Relaxed structures: NiGeP3

Films of NiGeP3 with (010) faces were cut to different thicknesses. Each has the bulk's composition, and bare surfaces. Indices refer to the conventional cell of the ordered crystal (Cc). The in-plane lattice was held at the bulk's, and all atoms relaxed.

NiGeP3 (Cc), relaxed in PBEsol:
{"group": "Cc", "cell": {"a": 5.255, "b": 10.557, "c": 6.092, "beta": 111.95}, "sites": [["Ge", "4a", 0.2779, 0.0642, 0.4187], ["Ni", "4a", 0.0004, 0.0919, 0.0002], ["P", "4a", 0.2386, 0.268, 0.5822], ["P", "4a", 0.2695, 0.4312, 0.0982], ["P", "4a", 0.2849, 0.2369, 0.9549]]}

NiGeP3 (Cc), relaxed in r2SCAN+rVV10:
{"group": "Cc", "cell": {"a": 5.268, "b": 10.603, "c": 6.111, "beta": 111.81}, "sites": [["Ge", "4a", 0.2784, 0.0647, 0.4201], ["Ni", "4a", 0.0022, 0.0913, 0.0015], ["P", "4a", 0.2381, 0.2676, 0.5822], ["P", "4a", 0.2662, 0.4299, 0.0961], ["P", "4a", 0.2865, 0.2374, 0.9542]]}

The (010) surface of NiGeP3 (Cc), 5.3 Å film, relaxed in r2SCAN:
10
Lattice="6.1351 0.0069 0 -1.9725 4.8972 0 0 0 16.9242" pbc="T T F"
Ge 1.989 1.234 6.584
P 2.151 3.85 6.599
Ni 4.115 4.897 6.966
P -0.907 3.627 8.218
P 5.332 1.454 8.302
P 1.278 3.899 8.622
P 3.147 1.182 8.706
Ni 2.033 2.445 9.959
P 0.07 1.398 10.325
Ge 4.071 3.686 10.34

The (010) surface of NiGeP3 (Cc), 5.3 Å film, relaxed in PBEsol:
10
Lattice="6.0917 0 0 -1.964 4.8746 0 0 0 16.9242" pbc="T T F"
Ge 1.98 1.196 6.587
P 2.116 3.85 6.599
Ni 4.071 4.859 6.945
P -0.902 3.626 8.214
P 5.308 1.44 8.286
P 1.28 3.877 8.638
P 3.126 1.189 8.71
Ni 2.007 2.422 9.98
P 0.052 1.413 10.325
Ge 4.044 3.633 10.337

The (010) surface of NiGeP3 (Cc), 5.3 Å film, relaxed in r2SCAN+rVV10:
10
Lattice="6.1111 0.0082 0 -1.9637 4.8884 0 0 0 16.9242" pbc="T T F"
Ge 1.98 1.232 6.582
P 2.143 3.842 6.598
Ni 4.101 4.89 6.96
P -0.905 3.622 8.22
P 5.314 1.452 8.3
P 1.277 3.892 8.625
P 3.132 1.182 8.704
Ni 2.027 2.442 9.965
P 0.069 1.394 10.326
Ge 4.054 3.681 10.342

The (010) surface of NiGeP3 (Cc), 10.6 Å film, relaxed in r2SCAN:
20
Lattice="6.1351 0.0069 0 -1.9725 4.8972 0 0 0 22.203" pbc="T T F"
Ge 1.931 1.256 6.528
P 2.173 3.768 6.617
Ni 4.096 4.894 7.038
P -0.893 3.619 8.245
P 5.276 1.464 8.307
P 1.286 3.855 8.607
P 3.098 1.183 8.653
Ni 2.107 2.481 10.179
P 0.06 1.321 10.358
Ge 4.145 3.83 10.375
P 3.127 1.325 11.845
Ge 1.078 3.827 11.828
Ni -0.961 2.478 12.024
P 0.03 1.18 13.55
P 4.354 3.858 13.596
P 2.209 1.461 13.896
P 2.174 3.623 13.958
Ni 1.028 4.89 15.165
P -0.895 3.765 15.586
Ge 4.999 1.259 15.675

The (010) surface of NiGeP3 (Cc), 10.6 Å film, relaxed in PBEsol:
20
Lattice="6.0917 0 0 -1.964 4.8746 0 0 0 22.203" pbc="T T F"
Ge 1.92 1.217 6.554
P 2.14 3.762 6.627
Ni 4.049 4.852 7.037
P 5.251 1.448 8.319
P -0.892 3.612 8.258
P 1.282 3.83 8.636
P 3.075 1.182 8.68
Ni 2.086 2.462 10.181
P 0.072 1.331 10.373
Ge 4.1 3.81 10.385
P 3.117 1.331 11.83
Ge 1.054 3.81 11.818
Ni -0.96 2.462 12.022
P 0.029 1.182 13.523
P 4.328 3.83 13.567
P 2.205 1.448 13.884
P 2.154 3.612 13.945
Ni 1.003 4.852 15.166
Ge 4.966 1.217 15.649
P -0.906 3.762 15.576

The (010) surface of NiGeP3 (Cc), 10.6 Å film, relaxed in r2SCAN+rVV10:
20
Lattice="6.1111 0.0082 0 -1.9637 4.8884 0 0 0 22.203" pbc="T T F"
Ge 1.925 1.251 6.535
P 2.162 3.764 6.621
Ni 4.081 4.886 7.039
P 5.258 1.463 8.311
P -0.892 3.614 8.252
P 1.283 3.848 8.616
P 3.084 1.182 8.661
Ni 2.1 2.478 10.182
P 0.063 1.318 10.361
Ge 4.128 3.826 10.38
P 3.119 1.322 11.842
Ge 1.073 3.822 11.823
Ni -0.956 2.473 12.021
P 0.029 1.178 13.542
P 4.339 3.852 13.587
P 2.203 1.459 13.892
P 2.164 3.618 13.951
Ni 1.025 4.882 15.165
P -0.894 3.759 15.582
Ge 4.981 1.255 15.668

The (010) surface of NiGeP3 (Cc), 15.8 Å film, relaxed in r2SCAN:
30
Lattice="6.1351 0.0069 0 -1.9725 4.8972 0 0 0 27.4818" pbc="T T F"
Ge 1.923 1.256 6.515
P 2.167 3.763 6.594
Ni 4.091 4.891 7.026
P -0.893 3.618 8.232
P 5.274 1.46 8.297
P 3.094 1.172 8.641
P 1.288 3.846 8.582
Ni 2.11 2.471 10.164
P 0.057 1.325 10.348
Ge 4.139 3.827 10.365
P 3.145 1.31 11.834
Ge 1.05 3.82 11.78
Ni -0.98 2.473 12.051
P 0.044 1.173 13.551
P 4.3 3.871 13.6
P 2.219 1.419 13.882
P 2.125 3.625 13.931
Ni 3.073 0.028 15.431
P -0.909 3.755 15.648
Ge 5.104 1.375 15.702
Ge 2.058 1.375 17.117
P 2.138 3.777 17.134
Ni 0.029 0.019 17.318
P -0.96 3.617 18.841
P 5.342 1.401 18.899
P 3.161 1.173 19.25
P 1.22 3.905 19.184
Ni 2.009 2.439 20.455
P 0.086 1.311 20.888
Ge 4.005 3.708 20.967

The (010) surface of NiGeP3 (Cc), 15.8 Å film, relaxed in PBEsol:
30
Lattice="6.0917 0 0 -1.964 4.8746 0 0 0 27.4818" pbc="T T F"
Ge 1.916 1.211 6.558
P 2.134 3.757 6.621
Ni 4.043 4.849 7.042
P 5.246 1.444 8.325
P -0.894 3.61 8.263
P 1.282 3.818 8.629
P 3.071 1.168 8.685
Ni 2.087 2.448 10.182
P 0.064 1.335 10.38
Ge 4.094 3.807 10.394
P 3.131 1.316 11.834
Ge 1.032 3.801 11.79
Ni -0.979 2.458 12.065
P 0.041 1.174 13.542
P 4.276 3.842 13.591
P 2.213 1.405 13.891
P 2.105 3.612 13.94
Ni 3.049 0.021 15.417
P -0.896 3.754 15.648
Ge 5.059 1.364 15.691
Ge 2.03 1.369 17.088
P 2.128 3.772 17.102
Ni 0.023 0.011 17.3
P -0.957 3.606 18.797
P 5.31 1.38 18.853
P 3.134 1.173 19.219
P 1.218 3.881 19.157
Ni 1.979 2.412 20.44
P 0.071 1.319 20.861
Ge 3.98 3.648 20.924

The (010) surface of NiGeP3 (Cc), 15.8 Å film, relaxed in r2SCAN+rVV10:
30
Lattice="6.1111 0.0082 0 -1.9637 4.8884 0 0 0 27.4818" pbc="T T F"
Ge 1.917 1.25 6.53
P 2.156 3.759 6.607
Ni 4.075 4.884 7.036
P -0.892 3.613 8.248
P 5.255 1.459 8.31
P 1.285 3.839 8.6
P 3.081 1.171 8.657
Ni 2.103 2.467 10.175
P 0.06 1.321 10.361
Ge 4.122 3.824 10.378
P 3.136 1.307 11.837
Ge 1.046 3.816 11.784
Ni -0.975 2.47 12.056
P 0.042 1.171 13.55
P 4.286 3.864 13.598
P 2.212 1.416 13.884
P 2.116 3.62 13.932
Ni 3.062 0.03 15.426
P -0.902 3.747 15.645
Ge 5.083 1.376 15.698
Ge 2.048 1.375 17.103
P 2.133 3.77 17.121
Ni 0.029 0.019 17.307
P -0.957 3.611 18.825
P 5.322 1.399 18.882
P 3.146 1.173 19.234
P 1.218 3.899 19.171
Ni 2.001 2.436 20.446
P 0.083 1.31 20.875
Ge 3.991 3.699 20.952

The (010) surface of NiGeP3 (Cc), 21.1 Å film, relaxed in r2SCAN:
40
Lattice="6.1351 0.0069 0 -1.9725 4.8972 0 0 0 32.7607" pbc="T T F"
Ge 1.921 1.253 6.494
P 2.165 3.766 6.574
Ni 4.089 4.891 7.008
P -0.895 3.618 8.213
P 5.272 1.46 8.277
P 3.092 1.174 8.618
P 1.286 3.847 8.563
Ni 2.109 2.472 10.142
P 0.058 1.322 10.328
Ge 4.14 3.829 10.346
P 3.145 1.308 11.804
Ge 1.047 3.819 11.757
Ni -0.98 2.469 12.027
P 0.047 1.172 13.532
P 4.299 3.865 13.58
P 2.226 1.412 13.85
P 2.121 3.618 13.909
Ni 3.075 0.017 15.403
P -0.922 3.76 15.626
Ge 5.1 1.366 15.687
Ge 2.033 1.363 17.074
P 2.145 3.764 17.135
Ni 0.007 0.013 17.358
P 5.293 1.415 18.911
P -0.946 3.615 18.852
P 3.114 1.175 19.229
P 1.231 3.861 19.18
Ni 2.088 2.473 20.734
P 0.077 1.305 20.957
Ge 4.115 3.823 21.003
P 3.126 1.326 22.432
Ge 1.072 3.826 22.415
Ni -0.958 2.469 22.619
P 0.024 1.171 24.142
P 4.353 3.851 24.198
P 2.204 1.456 24.483
P 2.173 3.621 24.547
Ni 1.021 4.887 25.753
P -0.903 3.762 26.186
Ge 4.988 1.257 26.266

The (010) surface of NiGeP3 (Cc), 21.1 Å film, relaxed in PBEsol:
40
Lattice="6.0917 0 0 -1.964 4.8746 0 0 0 32.7607" pbc="T T F"
Ge 1.907 1.212 6.562
P 2.131 3.756 6.624
Ni 4.04 4.847 7.049
P 5.244 1.442 8.332
P -0.896 3.608 8.269
P 1.28 3.818 8.632
P 3.068 1.169 8.685
Ni 2.087 2.448 10.184
P 0.067 1.331 10.388
Ge 4.094 3.807 10.4
P 3.134 1.313 11.827
Ge 1.028 3.8 11.789
Ni -0.978 2.455 12.067
P 0.043 1.173 13.546
P 4.274 3.837 13.595
P 2.219 1.396 13.88
P 2.101 3.602 13.937
Ni 3.05 0.007 15.406
P -0.911 3.76 15.65
Ge 5.054 1.357 15.7
Ge 2.008 1.357 17.06
P 2.135 3.76 17.111
Ni 0.004 0.007 17.354
P -0.945 3.602 18.824
P 5.265 1.396 18.881
P 3.089 1.173 19.214
P 1.229 3.837 19.166
Ni 2.068 2.455 20.694
P 0.088 1.313 20.934
Ge 4.074 3.8 20.972
P 3.113 1.331 22.373
Ge 1.048 3.807 22.361
Ni -0.959 2.448 22.577
P 0.022 1.169 24.076
P 4.326 3.818 24.128
P 2.199 1.442 24.429
P 2.15 3.608 24.491
Ni 0.994 4.847 25.711
P -0.914 3.756 26.136
Ge 4.953 1.212 26.199

The (010) surface of NiGeP3 (Cc), 21.1 Å film, relaxed in r2SCAN+rVV10:
40
Lattice="6.1111 0.0082 0 -1.9637 4.8884 0 0 0 32.7607" pbc="T T F"
Ge 1.914 1.248 6.519
P 2.154 3.76 6.597
Ni 4.073 4.883 7.027
P -0.894 3.613 8.239
P 5.254 1.458 8.301
P 3.078 1.173 8.644
P 1.283 3.84 8.59
Ni 2.102 2.468 10.163
P 0.061 1.319 10.352
Ge 4.123 3.825 10.37
P 3.136 1.306 11.818
Ge 1.043 3.814 11.771
Ni -0.975 2.466 12.043
P 0.045 1.17 13.54
P 4.285 3.859 13.588
P 2.219 1.41 13.863
P 2.111 3.613 13.919
Ni 3.063 0.018 15.407
P -0.915 3.752 15.632
Ge 5.079 1.367 15.692
Ge 2.024 1.363 17.069
P 2.141 3.756 17.129
Ni 0.008 0.014 17.353
P -0.944 3.609 18.841
P 5.275 1.414 18.898
P 3.1 1.174 19.22
P 1.229 3.855 19.173
Ni 2.08 2.47 20.718
P 0.08 1.301 20.943
Ge 4.098 3.819 20.99
P 3.117 1.323 22.409
Ge 1.067 3.821 22.391
Ni -0.954 2.463 22.598
P 0.023 1.168 24.117
P 4.338 3.844 24.171
P 2.198 1.454 24.46
P 2.162 3.617 24.521
Ni 1.018 4.879 25.734
Ge 4.969 1.252 26.242
P -0.901 3.756 26.164
